Relaxed structures: HfSeTe

The Se and Te atoms of HfSeTe were arranged in different patterns on the sites that they share. All patterns used one cell of 12 atoms with 8 of these sites, and the atoms and the lattice relaxed.

HfSeTe (C2/m), Cm order with 58% unlike pairs, relaxed in PBE+D3(BJ):
{"group": "C2/m", "cell": {"a": 14.24, "b": 3.805, "c": 6.59, "beta": 115.84}, "sites": [["Hf", "4i", 0.25, 0, 0.7593], ["Se", "4i", 0.1287, 0.5, 0.7985], ["Te", "4i", 0.1079, 0, 0.2861]]}

HfSeTe (Cm), Cm order with 54% unlike pairs, relaxed in PBE+D3(BJ):
{"group": "Cm", "cell": {"a": 12.901, "b": 7.6, "c": 9.199, "beta": 134.37}, "sites": [["Hf", "2a", 0.3294, 0.5, 0.6735], ["Hf", "2a", 0.3297, 0, 0.6702], ["Hf", "4b", 0.0778, 0.2498, 0.1617], ["Se", "2a", 0.0455, 0, 0.3334], ["Se", "2a", 0.1173, 0.5, 0.9999], ["Se", "4b", 0.2919, 0.2503, 0.8341], ["Te", "2a", 0.0233, 0.5, 0.3341], ["Te", "2a", 0.1397, 0, 0.9972], ["Te", "4b", 0.3878, 0.2519, 0.5001]]}

HfSeTe (P21/m), relaxed in PBE+D3(BJ):
{"group": "P2_1/m", "cell": {"a": 6.461, "b": 3.805, "c": 6.595, "beta": 91.64}, "sites": [["Hf", "2e", 0.4949, 0.75, 0.2596], ["Se", "2e", 0.2558, 0.25, 0.4095], ["Te", "2e", 0.2214, 0.75, 0.9086]]}
